Mg2Hg3OTe4 (R3m)

Mg2Hg3OTe4 was derived from Cd2Zn3STe4 (R3m; itself made from ZnTe by substitution) by replacing Cd by Mg, then replacing Zn by Hg, then replacing S by O.

Method
Our DFT code relaxed the cell in r2SCAN, with our DFT code's soft PAW datasets, plane waves to 500 eV, Gaussian smearing of 0.02 eV. A copy was also relaxed with PBEsol (our DFT code) and the machine-learned potential MACE-MPA-0.

Computing times, on virtual CPUs of a shared AMD EPYC server
Method | k-points | One run
r2SCAN (our DFT code) | 6×6×6 | 1.8 min on 1 CPU
PBEsol (our DFT code) | 6×6×6 | 70 s on 1 CPU
SCAN (VASP) | 6×6×6 | not given
HSE06 (VASP) | 3×3×3 | not given
MACE-MPA-0 | n/a | under 1 s on 1 CPU
One run is the wall time to compute the 10-atom cell from scratch, at fixed geometry with those k-points, plus any analysis of its bands, orbitals and charges, which differs between methods.

A machine-learned potential finds that this structure, once disturbed, distorts and gains at least 73 meV per atom.

Structure
The crystal is trigonal, R3m (No. 160, hexagonal axes), with a = 4.466 Å, c = 53.803 Å. Its sites are O 3a (0, 0, 0.7511); Hg 3a (0, 0, 0.9004), 3a (0, 0, 0.0914), 3a (0, 0, 0.7103); Mg 3a (0, 0, 0.3042), 3a (0, 0, 0.4943); Te 3a (0, 0, 0.9526), 3a (0, 0, 0.5462), 3a (0, 0, 0.1434), 3a (0, 0, 0.3560). Mg has 4 Te at 2.75 to 2.79 Å.

Stability
At 0 K, r2SCAN finds it unstable, with imaginary vibration at the zone centre (down to 148i cm⁻¹).

Properties
Method | Formation energy (eV/atom) | Volume per atom (Å³) | Highest TO phonon at Γ (cm⁻¹)
r2SCAN | −0.429 | 30.98 | 398
PBEsol | −0.321 | 30.39 | 396
MACE-MPA-0 | −0.406 | 32.21 | 417

It has no band gap in r2SCAN. The hybrid r2SCANh in our DFT code has no result, as its electronic state failed the program's own checks.